Magnetic moments of Hf2TcFe3 (P63/mmc)

The starting structure is that of ZrTc2 (P63/mmc), with the Tc on one of its sites replaced by Fe, and Zr replaced by Hf.

Method
VASP relaxed the atoms and the lattice in PBE, with PBE PAW potentials (Fe_pv, Tc_pv, Hf_pv), a 520 eV cutoff, Gaussian smearing of 0.1 eV and 6×6×3 k-points along the computed cell's own vectors. The spins are collinear and spin–orbit coupling is left out, so no moment has an orbital part. An atom's moment is the part within a sphere round it, so the atoms' moments needn't add up to the cell's. In a test, such moments on V to Ni lay typically 0.2 to 0.4 μB from measured ordered moments. In a test, a search of spin orders like the one below ended with antiparallel spins for three in four known antiferromagnets, and with parallel ones for seven in eight ferromagnets.

Computing times, on virtual CPUs of a shared server
Method | k-points | Work | Runs | Total CPU time
PBE (VASP) | 6×6×3 | 1 cell of 12 atoms, relaxed | 13 | 8.5 h
A total includes any relaxation, mostly from another method's geometry, and further runs for band edges, spin states, other properties or references, whose cells and meshes can differ.

The PBE formation energy is against the pure elements, each relaxed by the same method, and has no fitted corrections. In a test on known compounds, such values lay typically 0.05 eV per atom from measured enthalpies, and over 0.18 in one case of ten. It doesn't show whether the crystal is stable against other compounds.

Structure
The crystal is hexagonal (P63/mmc). Its 12-atom cell in POSCAR format:
Hf2TcFe3
1.0
4.9501 0 0
-2.4751 4.2869 0
0 0 8.3149
Fe Tc Hf
6 2 4
Direct
0.8276 0.1724 0.75
0.8276 0.6553 0.75
0.3447 0.1724 0.75
0.1724 0.8276 0.25
0.1724 0.3447 0.25
0.6553 0.8276 0.25
0 0 0
0 0 0.5
0.3333 0.6667 0.9352
0.6667 0.3333 0.0648
0.6667 0.3333 0.4352
0.3333 0.6667 0.5648

Spin moments in μB, in the same order of atoms:
PBE: 1.66 1.66 1.66 −1.66 −1.66 −1.66 0.00 0.00 −0.12 0.12 0.12 −0.12

Results
Net spin moment of the 12-atom cell: PBE gives 0.00 μB
Formation energy: PBE gives −0.342 eV/atom
Volume: PBE gives 14.70 Å³ per atom

In PBE the state given has antiparallel spins that cancel, and no gap or one of under 0.1 eV. Its spins started with sizes of 3 μB on Fe. The crystal was first relaxed from a start with parallel spins, and two other patterns of signs were then tried at that geometry. The lower lay 36 meV per atom of Fe below the first state, so it was relaxed in its turn and is the one given. The first had parallel spins, with a net moment of 7.91 μB for this cell. An order that wasn't tried may lie lower. The relaxation kept the symmetry of the atoms and their starting spins. Any distortions of under 0.02 Å were then averaged out.